Crystal record: Ga4PNSb2 (I-4)

Ga4PNSb2 was derived from In4PAsSb2 (I-4; itself made from InAs by substitution) by replacing In by Ga, then replacing As by N.

How was it computed?
We optimised the atoms and lattice with plane-wave LDA in VASP, keeping the symmetry. We then ran the hybrid HSE06@PBE (GPAW) and r2SCAN (GPAW) on the result. For comparison we relaxed it with the machine-learned potential PET-OMat-S.

Computing times, on virtual CPUs of a shared server
Method | k-points | One run
LDA (VASP) | 6×6×6 | not given
r2SCAN (GPAW) | 6×6×6 | 10 min on 8 CPUs
HSE06@PBE (GPAW) | 3×3×3 | 1.7 min on 2 CPUs
PET-OMat-S | n/a | under 1 s on 1 CPU
One run is the wall time to compute the 8-atom cell from scratch, at fixed geometry with those k-points, plus any analysis of its bands, orbitals and charges, which differs between methods.

The formation energy's elemental references include orthorhombic P. In r2SCAN, the valence edge lies off the points of symmetry and was only roughly located, which at times puts the hole mass 10% or more off.

What does the calculation predict?
Band gap (eV): LDA gives 0.34, HSE06@PBE gives 1.04, r2SCAN gives 0.77
Formation energy (eV/atom): LDA gives −0.211, PET-OMat-S gives −0.149
Volume per atom (Å³): LDA gives 20.33, PET-OMat-S gives 21.70
Bulk modulus (GPa): PET-OMat-S gives 70
Harmonic-mean electron mass (m_e): LDA gives 0.055, r2SCAN gives 0.102
Harmonic-mean hole mass (m_e): r2SCAN gives 0.93
Highest TO phonon at Γ (cm⁻¹): LDA gives 536, PET-OMat-S gives 495

In LDA the gap is nearly direct; the valence edge is mainly Sb p and Ga p.

What is known of its stability?
At 0 K, LDA finds no imaginary vibration at the zone centre.

Where are the atoms?
Tetragonal, I-4 (No. 82), with a = 5.527 Å, c = 10.649 Å
P 2a (0, 0, 0)
N 2c (0, 1/2, 1/4)
Ga 8g (0.181, 0.283, 0.1360)
Sb 2b (0, 0, 1/2), 2d (1/2, 0, 1/4)

Ga has 1 N at 1.98, 1 P at 2.35 and 2 Sb at 2.58 to 2.65 Å.